Relaxed structures: VReSe4

In VReSe4, every Re atom was replaced by Zr or W. Each began in the structure of VReSe4, and the atoms and the lattice relaxed within its symmetry.

VZrSe4 (P-6m2), held on the lattice of VReSe4, spin-polarized, relaxed in rev-vdW-DF2 (VASP):
{"group": "P-6m2", "cell": {"a": 3.337, "c": 12.346}, "sites": [["Se", "2h", "1/3", "2/3", 0.1273], ["Se", "2i", "2/3", "1/3", 0.3546], ["V", "1e", "2/3", "1/3", 0], ["Zr", "1d", "1/3", "2/3", 0.5]]}
